Relaxed structures: KTlO2

Films of KTlO2 with (11-20) faces were cut to different thicknesses. Each has the bulk's composition, and bare surfaces. The in-plane lattice was held at the bulk's, and all atoms relaxed.

KTlO2 (R-3m), relaxed in HSE06:
{"group": "R-3m", "cell": {"a": 3.434, "c": 18.346}, "sites": [["K", "3a", 0, 0, 0], ["O", "6c", 0, 0, 0.2308], ["Tl", "3b", 0, 0, 0.5]]}

The (11-20) surface of KTlO2 (R-3m), 3.4 Å film, relaxed in HSE06:
8
Lattice="6.4252 0.0228 0 -1.8565 5.6526 0 0 0 14.723" pbc="T T F"
K -0.928 2.826 6.265
O 1.514 1.114 6.61
O 3.055 4.561 6.61
Tl 3.213 0.011 6.819
Tl 2.284 2.838 7.904
O 3.983 1.735 8.113
O 0.586 3.94 8.113
K 0 0 8.458

The (11-20) surface of KTlO2 (R-3m), 3.4 Å film, relaxed in PBEsol:
8
Lattice="6.3758 -0.0002 0 -1.8626 5.671 0 0 0 14.723" pbc="T T F"
K -0.931 2.835 6.261
O 1.464 1.12 6.605
O 3.05 4.551 6.605
Tl 3.188 0 6.857
Tl 2.257 2.835 7.866
O 3.981 1.715 8.118
O 0.532 3.956 8.118
K 0 0 8.462

The (11-20) surface of KTlO2 (R-3m), 3.4 Å film, relaxed in r2SCAN:
8
Lattice="6.4188 0.0126 0 -1.8637 5.6746 0 0 0 14.723" pbc="T T F"
K -0.932 2.837 6.255
O 1.492 1.121 6.606
O 3.063 4.566 6.606
Tl 3.209 0.006 6.815
Tl 2.278 2.844 7.908
O 3.995 1.729 8.117
O 0.56 3.958 8.117
K 0 0 8.468

The (11-20) surface of KTlO2 (R-3m), 5.2 Å film, relaxed in HSE06:
12
Lattice="6.4252 0.0228 0 -1.8565 5.6526 0 0 0 16.4461" pbc="T T F"
K -0.928 2.826 6.273
O 1.65 1.256 6.522
O 2.918 4.419 6.522
Tl 3.213 0.011 6.62
K 0 0 8.223
O 4.088 1.607 8.223
Tl 2.284 2.838 8.223
O 0.48 4.069 8.223
Tl 3.213 0.011 9.826
O 1.65 1.256 9.924
O 2.918 4.419 9.924
K -0.928 2.826 10.173

The (11-20) surface of KTlO2 (R-3m), 5.2 Å film, relaxed in PBEsol:
12
Lattice="6.3758 -0.0002 0 -1.8626 5.671 0 0 0 16.4461" pbc="T T F"
K -0.931 2.835 6.291
O 1.628 1.287 6.525
O 2.885 4.383 6.525
Tl 3.188 0 6.647
K 0 0 8.223
O 4.115 1.56 8.223
Tl 2.257 2.835 8.223
O 0.398 4.111 8.223
Tl 3.188 0 9.799
O 1.628 1.287 9.921
O 2.885 4.383 9.921
K -0.931 2.835 10.155

The (11-20) surface of KTlO2 (R-3m), 5.2 Å film, relaxed in r2SCAN:
12
Lattice="6.4188 0.0126 0 -1.8637 5.6746 0 0 0 16.4461" pbc="T T F"
K -0.932 2.837 6.277
O 1.639 1.277 6.521
O 2.916 4.41 6.521
Tl 3.209 0.006 6.625
K 0 0 8.223
O 4.116 1.581 8.223
Tl 2.278 2.844 8.223
O 0.439 4.106 8.223
Tl 3.209 0.006 9.821
O 1.639 1.277 9.925
O 2.916 4.41 9.925
K -0.932 2.837 10.169

The (11-20) surface of KTlO2 (R-3m), 6.9 Å film, relaxed in HSE06:
16
Lattice="6.4252 0.0228 0 -1.8565 5.6526 0 0 0 18.1691" pbc="T T F"
K -0.928 2.826 6.121
O 1.592 1.202 6.424
O 2.977 4.473 6.424
Tl 3.213 0.011 6.625
Tl 2.284 2.838 7.93
O 4.004 1.656 8.077
O 0.565 4.019 8.077
K 0 0 8.185
K -0.928 2.826 9.984
O 1.493 1.193 10.092
O 3.076 4.483 10.092
Tl 3.213 0.011 10.239
Tl 2.284 2.838 11.544
O 3.905 1.647 11.745
O 0.664 4.029 11.745
K 0 0 12.048

The (11-20) surface of KTlO2 (R-3m), 6.9 Å film, relaxed in PBEsol:
16
Lattice="6.3758 -0.0002 0 -1.8626 5.671 0 0 0 18.1691" pbc="T T F"
K -0.931 2.835 6.249
O 1.592 1.278 6.475
O 2.921 4.393 6.475
Tl 3.188 0 6.689
Tl 2.257 2.835 8.068
K 0 0 8.161
O 4.023 1.522 8.199
O 0.49 4.149 8.199
O 1.421 1.313 9.97
K -0.931 2.835 10.008
O 3.092 4.357 9.97
Tl 3.188 0 10.101
Tl 2.257 2.835 11.48
O 3.852 1.557 11.694
O 0.661 4.113 11.694
K 0 0 11.92

The (11-20) surface of KTlO2 (R-3m), 6.9 Å film, relaxed in r2SCAN:
16
Lattice="6.4188 0.0126 0 -1.8637 5.6746 0 0 0 18.1691" pbc="T T F"
K -0.932 2.837 6.211
O 1.601 1.26 6.463
O 2.954 4.427 6.463
Tl 3.209 0.006 6.652
Tl 2.278 2.844 8.052
K 0 0 8.168
O 4.029 1.56 8.172
O 0.526 4.127 8.172
O 1.458 1.29 9.997
K -0.932 2.837 10.001
O 3.097 4.398 9.997
Tl 3.209 0.006 10.117
Tl 2.278 2.844 11.517
O 3.886 1.59 11.706
O 0.669 4.097 11.706
K 0 0 11.958

The (11-20) surface of KTlO2 (R-3m), 8.6 Å film, relaxed in HSE06:
20
Lattice="6.4252 0.0228 0 -1.8565 5.6526 0 0 0 19.8921" pbc="T T F"
K -0.928 2.826 6.164
O 1.622 1.253 6.455
O 2.947 4.422 6.455
Tl 3.213 0.011 6.595
K 0 0 8.126
O 4.045 1.563 8.122
Tl 2.284 2.838 8.083
O 0.523 4.113 8.122
Tl 3.213 0.011 9.946
O 1.604 1.351 9.946
K -0.928 2.826 9.946
O 2.965 4.324 9.946
K 0 0 11.766
O 4.045 1.563 11.77
Tl 2.284 2.838 11.809
O 0.523 4.113 11.77
Tl 3.213 0.011 13.297
O 1.622 1.253 13.437
O 2.947 4.422 13.437
K -0.928 2.826 13.728

The (11-20) surface of KTlO2 (R-3m), 8.6 Å film, relaxed in PBEsol:
20
Lattice="6.3758 -0.0002 0 -1.8626 5.671 0 0 0 19.8921" pbc="T T F"
K -0.931 2.835 6.248
O 1.602 1.3 6.494
O 2.911 4.371 6.494
Tl 3.188 0 6.651
Tl 2.257 2.835 8.141
K 0 0 8.161
O 4.069 1.471 8.183
O 0.445 4.2 8.183
Tl 3.188 0 9.946
O 1.529 1.434 9.946
K -0.931 2.835 9.946
O 2.984 4.237 9.946
K 0 0 11.731
O 4.069 1.471 11.709
O 0.445 4.2 11.709
Tl 2.257 2.835 11.751
Tl 3.188 0 13.242
O 1.602 1.3 13.398
O 2.911 4.371 13.398
K -0.931 2.835 13.645

The (11-20) surface of KTlO2 (R-3m), 8.6 Å film, relaxed in r2SCAN:
20
Lattice="6.4188 0.0126 0 -1.8637 5.6746 0 0 0 19.8921" pbc="T T F"
K -0.932 2.837 6.22
O 1.615 1.29 6.483
O 2.94 4.397 6.483
Tl 3.209 0.006 6.618
Tl 2.278 2.844 8.131
K 0 0 8.158
O 4.075 1.495 8.168
O 0.48 4.192 8.168
Tl 3.209 0.006 9.946
O 1.556 1.421 9.946
K -0.932 2.837 9.946
O 2.999 4.266 9.946
K 0 0 11.734
O 4.075 1.495 11.724
O 0.48 4.192 11.724
Tl 2.278 2.844 11.761
Tl 3.209 0.006 13.274
O 1.615 1.29 13.409
O 2.94 4.397 13.409
K -0.932 2.837 13.672
